Computed properties of KInCl3 (R3)

The starting structure is a calculated one from the Alexandria database (agm002142821).

How was it computed?
Structure relaxed by HSE06 in our DFT code. Also run on that structure: G0W0@r2SCAN (VASP). Relaxed separately: r2SCAN (our DFT code).

Computing times, on virtual CPUs of a shared AMD EPYC server
Method | k-points | One run
HSE06 (our DFT code) | 4×4×4 | 96 s on 2 CPUs
r2SCAN (our DFT code) | 4×4×4 | 49 s on 1 CPU
r2SCAN+D3(BJ) (VASP) | 4×4×4 | not given
r2SCAN0 (VASP) | 2×2×2 | not given
G0W0@r2SCAN (VASP) | 2×2×2 | not given
evGW0@r2SCAN (VASP) | 2×2×2 | not given
One run is the wall time to compute the 10-atom cell from scratch, at fixed geometry with those k-points, plus any analysis of its bands, orbitals and charges, which differs between methods.

The G0W0@r2SCAN gap is rough, as its basis and k-mesh aren't fully converged.

Where are the atoms?
The crystal is trigonal (R3). Its primitive cell in POSCAR format:
KInCl3
1.0
3.7941 2.1905 6.5499
-3.7941 2.1905 6.5499
0 -4.3811 6.5499
Cl K In
6 2 2
Direct
0.1832 0.975 0.5264
0.975 0.5264 0.1832
0.5264 0.1832 0.975
0.0945 0.4122 0.6269
0.4122 0.6269 0.0945
0.6269 0.0945 0.4122
0.9974 0.9974 0.9974
0.5084 0.5084 0.5084
0.7859 0.7859 0.7859
0.2978 0.2978 0.2978

What is known of its stability?
At 0 K, PBEsol in our DFT code finds no imaginary vibration at the zone centre.

What does the calculation predict?
Property | Method and value
Band gap (eV) | HSE06 gives 3.30, G0W0@r2SCAN gives 4.66, r2SCAN gives 2.50
Formation energy (eV/atom) | HSE06 gives −1.531, r2SCAN gives −1.663
Volume per atom (Å³) | HSE06 gives 32.66, r2SCAN gives 31.71
Harmonic-mean electron mass (m_e) | HSE06 gives 0.621, r2SCAN gives 0.609
Harmonic-mean hole mass (m_e) | HSE06 gives 1.33, r2SCAN gives 1.43

In HSE06 the gap is indirect. The self-consistent evGW0@r2SCAN in the program VASP gives a band gap of 4.92 eV. LDA in our DFT code disagrees on the volume per atom, giving 28.80 Å³. TASK in the program GPAW has no result, as it didn't converge within the allowed steps.